Relaxed structures: Cd3SeTe2

Films of Cd3SeTe2 with (010) faces were cut to different thicknesses. Each has the bulk's composition, and bare surfaces. Indices refer to the conventional cell of the ordered crystal (Imm2). On the cubic axes of the simpler crystal in which Se and Te aren't told apart, (010) is of the type {110}. The in-plane lattice was held at the bulk's, and all atoms relaxed.

The (010) surface of Cd3SeTe2 (Imm2), 6.7 Å film, relaxed in PBEsol (GPAW):
6
Lattice="4.4875 0 0 0 6.3204 0 0 0 17.451" pbc="T T F"
Te 0 1.581 6.293
Cd 2.244 2.964 7.045
Cd 0 0.171 8.725
Se 2.244 4.96 8.725
Cd 2.244 2.964 10.406
Te 0 1.581 11.157

The (010) surface of Cd3SeTe2 (Imm2), 13.5 Å film, relaxed in PBEsol (GPAW):
12
Lattice="4.4875 0 0 0 6.3204 0 0 0 24.1775" pbc="T T F"
Te 0 1.547 6.264
Cd 2.244 2.835 7.173
Cd 0 6.314 8.569
Se 2.244 4.863 8.782
Te 0 1.654 10.872
Cd 2.244 3.329 10.952
Cd 0 0.169 13.225
Te 2.244 4.814 13.306
Se 0 1.703 15.395
Cd 2.244 3.154 15.608
Cd 0 5.995 17.005
Te 2.244 4.707 17.914

The (010) surface of Cd3SeTe2 (Imm2), 20.2 Å film, relaxed in PBEsol (GPAW):
18
Lattice="4.4875 0 0 0 6.3204 0 0 0 30.904" pbc="T T F"
Te 0 1.507 6.267
Cd 2.244 2.805 7.155
Cd 0 6.294 8.588
Se 2.244 4.836 8.758
Te 0 1.613 10.901
Cd 2.244 3.287 10.907
Te 2.244 4.801 13.244
Cd 0 0.139 13.286
Se 0 1.653 15.452
Cd 2.244 3.087 15.452
Cd 0 0.139 17.618
Te 2.244 4.801 17.66
Te 0 1.613 20.003
Cd 2.244 3.287 19.997
Se 2.244 4.836 22.146
Cd 0 6.294 22.316
Cd 2.244 2.805 23.75
Te 0 1.507 24.637
